Crystal record: Sc6SnTe4S (C2/m)

Sc6SnTe4S was modelled from Sc6GeS5 (C2/m) by replacing 80% of the S by Te in an ordered pattern, then replacing Ge by Sn.

How was it computed?
We optimised the atoms and lattice with plane-wave r2SCAN in our DFT code, keeping the symmetry. For comparison we relaxed it with the hybrid HSE06 (our DFT code) and PBEsol (our DFT code).

Computing times, on virtual CPUs of a shared AMD EPYC server
Method | k-points | One run
r2SCAN (our DFT code) | 6×6×5 | 2.1 min on 1 CPU
r2SCAN (VASP) | 6×6×5 | not given
PBEsol (our DFT code) | 6×6×5 | 79 s on 1 CPU
r2SCAN+rVV10 (our DFT code) | 6×6×5 | 90 s on 2 CPUs
OFR2 (VASP) | 6×6×5 | not given
HSE06 (our DFT code) | 6×6×5 | 95 s on 12 CPUs
One run is the wall time to compute the 12-atom cell from scratch, at fixed geometry with those k-points, plus any analysis of its bands, orbitals and charges, which differs between methods.

The formation energy's elemental references include the S8 molecule. HSE06 tends to make a metal's bands too wide and its moments too large, so a GGA is often nearer to measurement. The density of states is a broadened average over interpolated bands, and can be 20% or more from the value at the Fermi level itself.

Where are the atoms?
The crystal is monoclinic (C2/m). Its primitive cell in extended XYZ format, in Å:
12
Lattice="3.5264 -6.2003 0.0134 3.5264 6.2003 0.0134 -2.3167 0 6.6326" pbc="T T T"
S 2.368 0 3.33
Te 3.526 -2.19 0.013
Te 3.526 2.19 0.013
Te 2.368 -4.106 3.33
Te 2.368 4.106 3.33
Sc 0.166 0 4.956
Sc 4.57 0 1.704
Sc 3.445 -1.771 4.87
Sc 1.291 1.771 1.789
Sc 1.291 -1.771 1.789
Sc 3.445 1.771 4.87
Sn 0 0 0

What does the calculation predict?
Property | r2SCAN | HSE06 | PBEsol
Formation energy (eV/atom) | −1.340 | −1.300 | −1.229
Volume per atom (Å³) | 24.20 | 23.89 | 23.15
Bulk modulus (GPa) | n/a | n/a | 71
Density of states within 0.4 eV of E_F (states/eV per atom) | 0.53 | 0.44 | 0.53
Shear modulus (GPa) | n/a | n/a | 37
Debye temperature from elasticity (K) | n/a | n/a | 302

It has no band gap in r2SCAN, and the states at the Fermi level are mainly Sc d. It has none in HSE06 either.

What is known of its stability?
At 0 K, PBEsol finds no imaginary vibration at the zone centre.